Relaxed structures: Pd4S

Films of Pd4S with (001) faces were cut to different thicknesses. Each has the bulk's composition, and bare surfaces. The in-plane lattice was held at the bulk's, and all atoms relaxed.

The (001) surface of Pd4S (P-421c), 5.5 Å film, relaxed in r2SCAN (VASP):
10
Lattice="5.1532 0 0 0 5.1532 0 0 0 17.5234" pbc="T T F"
S 0 0 6.298
Pd 3.925 1.824 6.978
Pd 1.228 3.329 6.978
Pd 1.376 0.788 7.894
Pd 3.777 4.365 7.894
Pd 3.953 1.789 9.629
Pd 1.201 3.365 9.629
Pd 1.349 0.753 10.545
Pd 3.805 4.4 10.545
S 2.577 2.577 11.225

The (001) surface of Pd4S (P-421c), 5.5 Å film, relaxed in PBEsol (VASP):
10
Lattice="5.1023 0 0 0 5.1023 0 0 0 17.5234" pbc="T T F"
S 0 0 6.308
Pd 3.875 1.809 6.992
Pd 1.227 3.294 6.992
Pd 1.353 0.776 7.91
Pd 3.749 4.326 7.91
Pd 3.905 1.775 9.614
Pd 1.198 3.328 9.614
Pd 1.324 0.743 10.531
Pd 3.778 4.36 10.531
S 2.551 2.551 11.215

The (001) surface of Pd4S (P-421c), 8.3 Å film, relaxed in r2SCAN (VASP):
15
Lattice="5.1532 0 0 0 5.1532 0 0 0 20.2961" pbc="T T F"
Pd 3.992 1.826 6.593
Pd 1.161 3.327 6.593
S 0 0 7.241
Pd 1.78 1.159 8.142
Pd 3.374 3.994 8.142
Pd 4.365 1.368 9.297
Pd 0.788 3.785 9.297
S 2.577 2.577 10.148
Pd 1.368 0.788 10.999
Pd 3.785 4.365 10.999
Pd 3.994 1.78 12.154
Pd 1.159 3.374 12.154
S 0 0 13.055
Pd 1.826 1.161 13.703
Pd 3.327 3.992 13.703

The (001) surface of Pd4S (P-421c), 11.1 Å film, relaxed in r2SCAN (VASP):
20
Lattice="5.1532 0 0 0 5.1532 0 0 0 23.0687" pbc="T T F"
Pd 4.006 1.815 6.563
Pd 1.147 3.339 6.563
S 0 0 7.249
Pd 1.793 1.178 8.115
Pd 3.36 3.976 8.115
Pd 4.39 1.339 9.271
Pd 0.763 3.814 9.271
S 2.577 2.577 10.059
Pd 1.411 0.803 11.007
Pd 3.742 4.35 11.007
Pd 3.987 1.773 12.062
Pd 1.166 3.38 12.062
S 0 0 13.009
Pd 1.814 1.237 13.798
Pd 3.34 3.916 13.798
Pd 4.369 1.399 14.954
Pd 0.784 3.754 14.954
S 2.577 2.577 15.82
Pd 1.429 0.762 16.505
Pd 3.724 4.391 16.505

The (001) surface of Pd4S (P-421c), 11.1 Å film, relaxed in PBEsol (VASP):
20
Lattice="5.1023 0 0 0 5.1023 0 0 0 23.0687" pbc="T T F"
Pd 3.953 1.816 6.638
Pd 1.15 3.286 6.638
S 0 0 7.307
Pd 1.786 1.162 8.186
Pd 3.316 3.941 8.186
Pd 4.363 1.332 9.3
Pd 0.74 3.77 9.3
S 2.551 2.551 10.107
Pd 1.379 0.763 11.021
Pd 3.723 4.339 11.021
Pd 3.93 1.788 12.048
Pd 1.172 3.314 12.048
S 0 0 12.962
Pd 1.811 1.219 13.769
Pd 3.291 3.883 13.769
Pd 4.337 1.389 14.883
Pd 0.765 3.713 14.883
S 2.551 2.551 15.762
Pd 1.402 0.735 16.43
Pd 3.701 4.367 16.43
